Relaxed structures: GdB2

Films of GdB2 with (11-20) faces were cut to different thicknesses. Each has the bulk's composition, and bare surfaces. The in-plane lattice was held at the bulk's, and all atoms relaxed.

GdB2 (P6/mmm), spin-polarized, relaxed in PBEsol:
{"group": "P6/mmm", "cell": {"a": 3.266, "c": 3.904}, "sites": [["B", "2d", "1/3", "2/3", 0.5], ["Gd", "1a", 0, 0, 0]]}

The (11-20) surface of GdB2 (P6/mmm), 4.9 Å film, spin-polarized, relaxed in PBEsol:
9
Lattice="3.9043 0 0 0 5.6568 0 0 0 16.2649" pbc="T T F"
Gd 0 2.828 6.347
B 1.952 0.847 6.769
B 1.952 4.81 6.769
Gd 0 0 8.132
B 1.952 1.952 8.132
B 1.952 3.705 8.132
B 1.952 0.847 9.496
B 1.952 4.81 9.496
Gd 0 2.828 9.918

The (11-20) surface of GdB2 (P6/mmm), 6.5 Å film, spin-polarized, relaxed in PBEsol:
12
Lattice="3.9043 0 0 0 5.6568 0 0 0 17.8973" pbc="T T F"
Gd 0 2.828 6.193
B 1.952 0.786 6.652
B 1.952 4.871 6.652
B 1.952 1.999 7.706
B 1.952 3.658 7.706
Gd 0 0 8.222
Gd 0 2.828 9.675
B 1.952 0.829 10.191
B 1.952 4.828 10.191
B 1.952 2.042 11.245
B 1.952 3.614 11.245
Gd 0 0 11.704

The (11-20) surface of GdB2 (P6/mmm), 8.2 Å film, spin-polarized, relaxed in PBEsol:
15
Lattice="3.9043 0 0 0 5.6568 0 0 0 19.5298" pbc="T T F"
Gd 0 2.828 6.35
B 1.952 0.808 6.776
B 1.952 4.849 6.776
B 1.952 1.928 8.101
B 1.952 3.729 8.101
Gd 0 0 8.18
B 1.952 0.947 9.765
Gd 0 2.828 9.765
B 1.952 4.71 9.765
Gd 0 0 11.349
B 1.952 1.928 11.429
B 1.952 3.729 11.429
B 1.952 0.808 12.754
B 1.952 4.849 12.754
Gd 0 2.828 13.18
